Orthorhombic Ba2TmCoTe5 from first principles

The starting structure is that of Ba2DyGaTe5 (Cmc21), with Dy replaced by Tm, and Ga replaced by Co.

Method
VASP relaxed the atoms and the lattice in PBE, with PBE PAW potentials (Co, Te, Ba_sv_GW, Tm_3), a 520 eV cutoff, Gaussian smearing of 0.05 eV and 5×5×2 k-points along the computed cell's own vectors. The spins are collinear and spin–orbit coupling is left out, so no moment has an orbital part. An atom's moment is the part within a sphere round it, so the atoms' moments needn't add up to the cell's. In a test, such moments on V to Ni lay typically 0.2 to 0.4 μB from measured ordered moments. In a test, a search of spin orders like the one below ended with antiparallel spins for three in four known antiferromagnets, and with parallel ones for seven in eight ferromagnets.

Computing times, on virtual CPUs of a shared Intel Xeon server
Method | k-points | Work | Runs | Total CPU time
PBE (VASP) | 5×5×2 | 1 cell of 18 atoms, relaxed | 20 | 48 h
A total includes any relaxation, mostly from another method's geometry, and further runs for band edges, spin states, other properties or references, whose cells and meshes can differ.

The 4f electrons of Tm are frozen in the core, as in Tm³⁺, so no computed moment includes theirs. By Hund's rules the free ion has 7 μB, from spin and orbit together, and a crystal's field can lower that. The PBE formation energy is against the pure elements, each relaxed by the same method. It includes the fitted corrections of Wang et al. (2021) that the Materials Project uses: −0.422 eV for each Te. In a test on known compounds, such values lay typically 0.05 eV per atom from measured enthalpies, and over 0.18 in one case of ten. It doesn't show whether the crystal is stable against other compounds.

Results
Net spin moment of the 18-atom cell, without the 4f electrons of Tm: PBE gives 2.40 μB
Formation energy: PBE gives −1.358 eV/atom
Volume: PBE gives 35.45 Å³ per atom

In PBE the state given has parallel spins, and no gap or one of under 0.1 eV. Its spins started with sizes of 0.6 μB on Co. The crystal was first relaxed from a start with parallel spins, and one other pattern of signs was then tried at that geometry. The first state is the one given. The other had antiparallel spins that cancel, and lay 2 meV per atom of Co above it. So small a difference leaves the true order open. The relaxation kept the symmetry of the atoms and their starting spins. Any distortions of under 0.02 Å were then averaged out.

Structure
The crystal is orthorhombic (Cmc21). Its 18-atom cell in JSON:
{"lattice_angstrom": [[-4.4926, 0.0, 0.0], [-2.2463, 10.0691, 0.0], [0.0, 0.0, -14.1052]], "species": ["Co", "Co", "Te", "Te", "Te", "Te", "Te", "Te", "Te", "Te", "Te", "Te", "Ba", "Ba", "Ba", "Ba", "Tm", "Tm"], "fractional": [[0.4212, 0.1577, 0.9086], [0.5788, 0.8423, 0.4086], [0.3482, 0.3036, 0.5194], [0.6518, 0.6964, 0.0194], [0.3141, 0.3717, 0.167], [0.6859, 0.6283, 0.667], [0.2974, 0.4052, 0.8718], [0.7026, 0.5948, 0.3718], [0.4933, 0.0134, 0.7668], [0.5067, 0.9866, 0.2668], [0.0478, 0.9044, 0.4754], [0.9522, 0.0956, 0.9754], [0.1179, 0.7642, 0.8389], [0.8821, 0.2358, 0.3389], [0.1348, 0.7305, 0.2036], [0.8652, 0.2695, 0.7036], [0.2001, 0.5998, 0.5236], [0.7999, 0.4002, 0.0236]]}

Spin moments in μB, without the 4f electrons of Tm, in the same order of atoms:
PBE: 1.01 1.01 0.00 0.00 0.00 0.00 0.03 0.03 0.00 0.00 0.00 0.00 0.00 0.00 0.00 0.00 0.01 0.01